Relaxed structures: BiO2

In BiO2, every Bi atom was replaced by P, Zr or Sb. Each began in the structure of BiO2, and the atoms and the lattice relaxed within its symmetry.

BiO2 (Fm-3m), unstable to distortion according to a learned potential, relaxed in PBEsol (GPAW):
{"group": "Fm-3m", "cell": {"a": 5.439}, "sites": [["Bi", "4a", 0, 0, 0], ["O", "8c", 0.25, 0.25, 0.25]]}

PO2 (Fm-3m), unstable to distortion according to a learned potential, relaxed in PBEsol (GPAW):
{"group": "Fm-3m", "cell": {"a": 4.719}, "sites": [["O", "8c", 0.25, 0.25, 0.25], ["P", "4a", 0, 0, 0]]}

SbO2 (Fm-3m), unstable to distortion according to a learned potential, relaxed in PBEsol (GPAW):
{"group": "Fm-3m", "cell": {"a": 5.237}, "sites": [["O", "8c", 0.25, 0.25, 0.25], ["Sb", "4a", 0, 0, 0]]}

SbO2 (Fm-3m), held on the lattice of BiO2, relaxed in PBEsol (GPAW):
{"group": "Fm-3m", "cell": {"a": 5.439}, "sites": [["O", "8c", 0.25, 0.25, 0.25], ["Sb", "4a", 0, 0, 0]]}
